Relaxed structures: Pb3SeTe2

In Pb3SeTe2, every Pb atom was replaced by Cd, Sn or Hg. Each began in the structure of Pb3SeTe2, and the atoms and the lattice relaxed within its symmetry.

Sn3SeTe2 (P-3m1), held on the lattice of Pb3SeTe2, relaxed in PBEsol (VASP):
{"group": "P-3m1", "cell": {"a": 4.475, "c": 10.971}, "sites": [["Se", "1b", 0, 0, 0.5], ["Sn", "1a", 0, 0, 0], ["Sn", "2d", "1/3", "2/3", 0.348], ["Te", "2d", "1/3", "2/3", 0.8263]]}
